Hexagonal Nb2Ni3Si from first principles

The starting structure is Materials Project mp-1220732.

VASP relaxed the atoms and the lattice in PBE, with PBE PAW potentials (Si, Ni_pv, Nb_pv), a 520 eV cutoff, Gaussian smearing of 0.1 eV and 6×6×4 k-points along the computed cell's own vectors. The spins are collinear and spin–orbit coupling is left out, so no moment has an orbital part. An atom's moment is the part within a sphere round it, so the atoms' moments needn't add up to the cell's.

Computing times, on virtual CPUs of a shared server
Method | k-points | Work | Runs | Total CPU time
PBE (VASP) | 6×6×4 | 1 cell of 12 atoms, relaxed | 7 | 4.8 h
A total includes any relaxation, mostly from another method's geometry, and further runs for band edges, spin states, other properties or references, whose cells and meshes can differ.

The PBE formation energy is against the pure elements, each relaxed by the same method, and has no fitted corrections. In a test on known compounds, such values lay typically 0.05 eV per atom from measured enthalpies, and over 0.18 in one case of ten. It doesn't show whether the crystal is stable against other compounds.

Net spin moment of the 12-atom cell: PBE gives 0.37 μB
Formation energy: PBE gives −0.457 eV/atom
Volume: PBE gives 13.14 Å³ per atom

In PBE the state given has no atom with a moment of 0.1 μB or more, and no gap or one of under 0.1 eV. Its spins started with sizes of 1.5 μB on Ni. The crystal was first relaxed from a start with parallel spins, and two other patterns of signs were then tried at that geometry. Both ended with much the same moments as the first. An order that wasn't tried may lie lower. The relaxation kept the symmetry of the atoms and their starting spins. Any distortions of under 0.02 Å were then averaged out.

The crystal is hexagonal, P63/mmc (No. 194), with a = 4.864 Å, c = 7.694 Å. These and the sites are of the conventional cell, and the computed one has 12 atoms.

Element | Site | Position | Spin moment in PBE (μB)
Si | 2a | 0, 0, 0 | 0.00
Ni | 6h | 0.3379, 0.1690, 1/4 | 0.03
Nb | 4f | 1/3, 2/3, 0.0585 | 0.05